Relaxed structures: YbCoIn5

In YbCoIn5, one In atom in 20 (12-fold site) was replaced by Sn or Pb. All runs used one cell of 28 atoms, in which the atoms and the lattice relaxed.

YbCoIn5 (P4/mmm), relaxed in HISS:
{"group": "P4/mmm", "cell": {"a": 4.522, "c": 7.488}, "sites": [["Co", "1b", 0, 0, 0.5], ["In", "1c", 0.5, 0.5, 0], ["In", "4i", 0, 0.5, 0.3084], ["Yb", "1a", 0, 0, 0]]}

YbCoIn5 (P4/mmm), relaxed in HSE06:
{"group": "P4/mmm", "cell": {"a": 4.547, "c": 7.532}, "sites": [["Co", "1b", 0, 0, 0.5], ["In", "1c", 0.5, 0.5, 0], ["In", "4i", 0, 0.5, 0.3083], ["Yb", "1a", 0, 0, 0]]}

Sn substituting for In (12-fold site) in YbCoIn5 (P4/mmm), 1 in 20, relaxed in r2SCAN:
{"group": "I4/mmm", "cell": {"a": 9.067, "c": 14.943}, "sites": [["Co", "8f", 0.25, 0.25, 0.25], ["In", "2a", 0, 0, 0], ["In", "4c", 0, 0.5, 0], ["In", "16n", 0, 0.2489, 0.152], ["In", "16n", 0, 0.2524, 0.3452], ["Sn", "2b", 0, 0, 0.5], ["Yb", "8h", 0.2473, 0.2473, 0.5]]}

Sn substituting for In (12-fold site) in YbCoIn5 (P4/mmm), 1 in 20, relaxed in PBEsol:
{"group": "I4/mmm", "cell": {"a": 8.985, "c": 14.831}, "sites": [["Co", "8f", 0.25, 0.25, 0.25], ["In", "2a", 0, 0, 0], ["In", "4c", 0, 0.5, 0], ["In", "16n", 0, 0.2491, 0.1516], ["In", "16n", 0, 0.2521, 0.3457], ["Sn", "2b", 0, 0, 0.5], ["Yb", "8h", 0.2472, 0.2472, 0.5]]}

Sn substituting for In (12-fold site) in YbCoIn5 (P4/mmm), 1 in 20, relaxed in HSE06:
{"group": "I4/mmm", "cell": {"a": 9.09, "c": 15.072}, "sites": [["Co", "8f", 0.25, 0.25, 0.25], ["In", "2a", 0, 0, 0], ["In", "4c", 0, 0.5, 0], ["In", "16n", 0, 0.2489, 0.153], ["In", "16n", 0, 0.2521, 0.3444], ["Sn", "2b", 0, 0, 0.5], ["Yb", "8h", 0.2473, 0.2473, 0.5]]}

Pb substituting for In (12-fold site) in YbCoIn5 (P4/mmm), 1 in 20, relaxed in r2SCAN:
{"group": "I4/mmm", "cell": {"a": 9.084, "c": 14.989}, "sites": [["Co", "8f", 0.25, 0.25, 0.25], ["In", "2a", 0, 0, 0], ["In", "4c", 0, 0.5, 0], ["In", "16n", 0, 0.2485, 0.1519], ["In", "16n", 0, 0.2542, 0.3443], ["Pb", "2b", 0, 0, 0.5], ["Yb", "8h", 0.2486, 0.2486, 0.5]]}

Pb substituting for In (12-fold site) in YbCoIn5 (P4/mmm), 1 in 20, relaxed in PBEsol:
{"group": "I4/mmm", "cell": {"a": 9.002, "c": 14.874}, "sites": [["Co", "8f", 0.25, 0.25, 0.25], ["In", "2b", 0, 0, 0.5], ["In", "4c", 0, 0.5, 0], ["In", "16n", 0, 0.2485, 0.3484], ["In", "16n", 0, 0.2541, 0.1551], ["Pb", "2a", 0, 0, 0], ["Yb", "8h", 0.2488, 0.2488, 0]]}

Pb substituting for In (12-fold site) in YbCoIn5 (P4/mmm), 1 in 20, relaxed in HISS:
{"group": "I4/mmm", "cell": {"a": 9.061, "c": 15.03}, "sites": [["Co", "8f", 0.25, 0.25, 0.25], ["In", "2a", 0, 0, 0], ["In", "4c", 0, 0.5, 0], ["In", "16n", 0, 0.2484, 0.1529], ["In", "16n", 0, 0.2539, 0.3433], ["Pb", "2b", 0, 0, 0.5], ["Yb", "8h", 0.2485, 0.2485, 0.5]]}

Pb substituting for In (12-fold site) in YbCoIn5 (P4/mmm), 1 in 20, relaxed in HSE06:
{"group": "I4/mmm", "cell": {"a": 9.108, "c": 15.123}, "sites": [["Co", "8f", 0.25, 0.25, 0.25], ["In", "2b", 0, 0, 0.5], ["In", "4c", 0, 0.5, 0], ["In", "16n", 0, 0.2484, 0.3471], ["In", "16n", 0, 0.2538, 0.1566], ["Pb", "2a", 0, 0, 0], ["Yb", "8h", 0.2486, 0.2486, 0]]}
